Relaxed structures: Ag2In

In Ag2In, every Ag atom was replaced by Ni, Cu or Au. Each began in the structure of Ag2In, and the atoms and the lattice relaxed within its symmetry.

Ag2In (Amm2), relaxed in PBE (VASP):
{"group": "Amm2", "cell": {"a": 4.716, "b": 3.207, "c": 15.746}, "sites": [["Ag", "2a", 0, 0, 0.2265], ["Ag", "2a", 0, 0, 0.5556], ["Ag", "2a", 0, 0, 0.8881], ["Ag", "2b", 0.5, 0, 0.7767], ["In", "2b", 0.5, 0, 0.1175], ["In", "2b", 0.5, 0, 0.4355]]}

Cu2In (Amm2), unstable to distortion according to a learned potential, relaxed in PBE (VASP):
{"group": "Amm2", "cell": {"a": 4.248, "b": 3.037, "c": 14.759}, "sites": [["Cu", "2a", 0, 0, 0.2394], ["Cu", "2a", 0, 0, 0.5506], ["Cu", "2a", 0, 0, 0.8815], ["Cu", "2b", 0.5, 0, 0.7761], ["In", "2b", 0.5, 0, 0.1219], ["In", "2b", 0.5, 0, 0.4304]]}

Cu2In (Amm2), held on the lattice of Ag2In, relaxed in PBE (VASP):
{"group": "Amm2", "cell": {"a": 4.716, "b": 3.206, "c": 15.751}, "sites": [["Cu", "2a", 0, 0, 0.2616], ["Cu", "2a", 0, 0, 0.5227], ["Cu", "2a", 0, 0, 0.8878], ["Cu", "2b", 0.5, 0, 0.777], ["In", "2b", 0.5, 0, 0.1267], ["In", "2b", 0.5, 0, 0.4241]]}
